Relaxed structures: Na2ZnSnTe4

In Na2ZnSnTe4, every Sn atom was replaced by Si, Ti or Ge. Each began in the structure of Na2ZnSnTe4, and the atoms and the lattice relaxed within its symmetry.

Na2ZnSnTe4 (I-4), relaxed in HSE06 (VASP):
{"group": "I-4", "cell": {"a": 7.157, "c": 11.348}, "sites": [["Na", "2a", 0, 0, 0], ["Na", "2d", 0, 0.5, 0.75], ["Sn", "2c", 0, 0.5, 0.25], ["Te", "8g", 0.2028, 0.249, 0.3826], ["Zn", "2b", 0, 0, 0.5]]}

Na2ZnSiTe4 (I-4), relaxed in HSE06 (VASP):
{"group": "I-4", "cell": {"a": 7.11, "c": 10.528}, "sites": [["Na", "2a", 0, 0, 0], ["Na", "2d", 0, 0.5, 0.75], ["Si", "2c", 0, 0.5, 0.25], ["Te", "8g", 0.1873, 0.2665, 0.3768], ["Zn", "2b", 0, 0, 0.5]]}

Na2ZnTiTe4 (I-4), relaxed in PBEsol (GPAW):
{"group": "I-4", "cell": {"a": 6.987, "c": 11.15}, "sites": [["Na", "2a", 0, 0, 0], ["Na", "2d", 0, 0.5, 0.75], ["Te", "8g", 0.1916, 0.2508, 0.3731], ["Ti", "2c", 0, 0.5, 0.25], ["Zn", "2b", 0, 0, 0.5]]}

Na2ZnTiTe4 (I-4), relaxed in r2SCAN (VASP):
{"group": "I-4", "cell": {"a": 7.001, "c": 11.423}, "sites": [["Na", "2a", 0, 0, 0], ["Na", "2d", 0, 0.5, 0.75], ["Te", "8g", 0.1928, 0.252, 0.3734], ["Ti", "2c", 0, 0.5, 0.25], ["Zn", "2b", 0, 0, 0.5]]}

Na2ZnGeTe4 (I-4), relaxed in HSE06 (VASP):
{"group": "I-4", "cell": {"a": 7.148, "c": 10.676}, "sites": [["Ge", "2c", 0, 0.5, 0.25], ["Na", "2a", 0, 0, 0], ["Na", "2d", 0, 0.5, 0.75], ["Te", "8g", 0.1916, 0.2616, 0.3798], ["Zn", "2b", 0, 0, 0.5]]}

Na2ZnGeTe4 (I-4), held on the lattice of Na2ZnSnTe4, relaxed in HSE06 (VASP):
{"group": "I-4", "cell": {"a": 7.158, "c": 11.353}, "sites": [["Ge", "2c", 0, 0.5, 0.25], ["Na", "2a", 0, 0, 0], ["Na", "2d", 0, 0.5, 0.75], ["Te", "8g", 0.1877, 0.2615, 0.3777], ["Zn", "2b", 0, 0, 0.5]]}

Na2ZnGeTe4 (I-4), held on the lattice of Na2ZnSnTe4, relaxed in PBEsol (GPAW) (doubtful: it relaxed to a cell whose proportions differ from the given one's by over 8%):
{"group": "I-4", "cell": {"a": 7.254, "c": 10.54}, "sites": [["Ge", "2c", 0, 0.5, 0.25], ["Na", "2a", 0, 0, 0], ["Na", "2d", 0, 0.5, 0.75], ["Te", "8g", 0.1867, 0.2601, 0.3825], ["Zn", "2b", 0, 0, 0.5]]}

Na2ZnGeTe4 (I-4), held on the lattice of Na2ZnSnTe4, relaxed in r2SCAN (VASP):
{"group": "I-4", "cell": {"a": 7.217, "c": 11.024}, "sites": [["Ge", "2c", 0, 0.5, 0.25], ["Na", "2a", 0, 0, 0], ["Na", "2d", 0, 0.5, 0.75], ["Te", "8g", 0.1877, 0.2605, 0.3796], ["Zn", "2b", 0, 0, 0.5]]}
